Crystal record: Y6ScInN8 (R-3m)

The starting structure is that of Y3ScN4 (R-3m), with 1/2 of the Sc replaced by In in one ordered arrangement.

How was it computed?
Structure relaxed by PBE in the program VASP. Also run on that structure: r2SCAN+rVV10 (VASP). Relaxed separately: the machine-learned potential SevenNet-0+D3(BJ).

Computing times, on virtual CPUs of a shared server
Method | k-points | One run
PBE (VASP) | 8×8×8 | 4.9 min on 8 CPUs
r2SCAN+rVV10 (VASP) | 8×8×8 | 32 min on 12 CPUs
SevenNet-0+D3(BJ) | n/a | under 1 s on 1 CPU
One run is the wall time to compute the 16-atom cell from scratch, at fixed geometry with those k-points, plus any analysis of its bands, orbitals and charges, which differs between methods.

In PBE, the valence edge lies off the points of symmetry and was only roughly located, which at times puts the hole mass 10% or more off.

Where are the atoms?
The crystal is trigonal (R-3m). Its primitive cell in POSCAR format:
Y6ScInN8
1.0
3.4305 0 0
-1.7152 -2.9709 0
0 1.9806 -22.1579
N Sc Y In
8 1 6 1
Direct
0.8142 0.6283 0.4425
0.938 0.876 0.8139
0.6869 0.3739 0.0608
0.5618 0.1237 0.6856
0.3131 0.6261 0.9392
0.4382 0.8763 0.3144
0.1858 0.3717 0.5575
0.062 0.124 0.1861
0.5 0 0.5
0.8737 0.7475 0.6212
0.7501 0.5002 0.2503
0.6261 0.2523 0.8784
0.3739 0.7477 0.1216
0.2499 0.4998 0.7497
0.1263 0.2525 0.3788
0 0 0

What does the calculation predict?
Band gap (eV): PBE gives 0.44, r2SCAN+rVV10 gives 0.80
Formation energy (eV/atom): PBE gives −1.483, SevenNet-0+D3(BJ) gives −1.638
Volume per atom (Å³): PBE gives 14.11, SevenNet-0+D3(BJ) gives 13.86
Bulk modulus (GPa): SevenNet-0+D3(BJ) gives 159
Harmonic-mean electron mass (m_e): PBE gives 0.289
Harmonic-mean hole mass (m_e): PBE gives 0.65

In PBE the gap is indirect; the valence edge is mainly N p; the conduction edge is mainly Y d and Sc d.

What is known of its stability?
At 0 K, SevenNet-0+D3(BJ) finds no imaginary vibration in a supercell of 64 atoms.